Relaxed structures: WSSe

A uniaxial stress strained WSSe along [010]. Positive strain is tensile. Indices refer to the conventional cell of the ordered crystal (Cm). On the hexagonal axes of the simpler crystal in which S and Se aren't told apart, [010] is of the type <11-20>. The atoms and the rest of the lattice relaxed, so that the only stress is the imposed one.

WSSe (Cm), -1.5% uniaxial strain along [010], relaxed in PBE+D3(BJ):
{"group": "Cm", "cell": {"a": 12.724, "b": 3.172, "c": 5.588, "beta": 99.38}, "sites": [["S", "2a", 0.1259, 0.5, 0.2122], ["S", "2a", 0.3759, 0, 0.1214], ["Se", "2a", 0.1366, 0, 0.7195], ["Se", "2a", 0.3657, 0.5, 0.6166], ["W", "2a", 0.0006, 0, 0.0052], ["W", "2a", 0.0014, 0.5, 0.4938]]}

WSSe (Cm), +1.5% uniaxial strain along [010], relaxed in PBE+D3(BJ):
{"group": "Cm", "cell": {"a": 12.629, "b": 3.268, "c": 5.556, "beta": 98.94}, "sites": [["S", "2a", 0.1238, 0.5, 0.8771], ["S", "2a", 0.3744, 0, 0.791], ["Se", "2a", 0.134, 0, 0.3815], ["Se", "2a", 0.3637, 0.5, 0.2839], ["W", "2a", 0.4987, 0, 0.5048], ["W", "2a", 0.4994, 0.5, 0.993]]}

WSSe (Cm), +3% uniaxial strain along [010], relaxed in PBE+D3(BJ):
{"group": "Cm", "cell": {"a": 12.579, "b": 3.316, "c": 5.538, "beta": 98.69}, "sites": [["S", "2a", 0.1255, 0.5, 0.2073], ["S", "2a", 0.3764, 0, 0.1237], ["Se", "2a", 0.1361, 0, 0.7143], ["Se", "2a", 0.3662, 0.5, 0.6195], ["W", "2a", 0.0006, 0, 0.008], ["W", "2a", 0.0013, 0.5, 0.4959]]}

WSSe (Cm), +3% uniaxial strain along [010], other dimensions held, relaxed in PBE+D3(BJ):
{"group": "Cm", "cell": {"a": 12.677, "b": 3.316, "c": 5.572, "beta": 99.17}, "sites": [["S", "2a", 0.1245, 0.5, 0.2095], ["S", "2a", 0.3774, 0, 0.1218], ["Se", "2a", 0.1351, 0, 0.7165], ["Se", "2a", 0.3672, 0.5, 0.6177], ["W", "2a", 0.0007, 0, 0.0078], ["W", "2a", 0.0013, 0.5, 0.4954]]}
